Relaxed structures: CoAl4

In CoAl4, every Co atom was replaced by Rh or Pt. Each began in the structure of CoAl4, and the atoms and the lattice relaxed within its symmetry.

RhAl4 (I4/m), held on the lattice of CoAl4, relaxed in PBEsol (Quantum ESPRESSO):
{"group": "I4/m", "cell": {"a": 6.058, "c": 3.768}, "sites": [["Al", "8h", 0.1049, 0.2997, 0], ["Rh", "2b", 0, 0, 0.5]]}
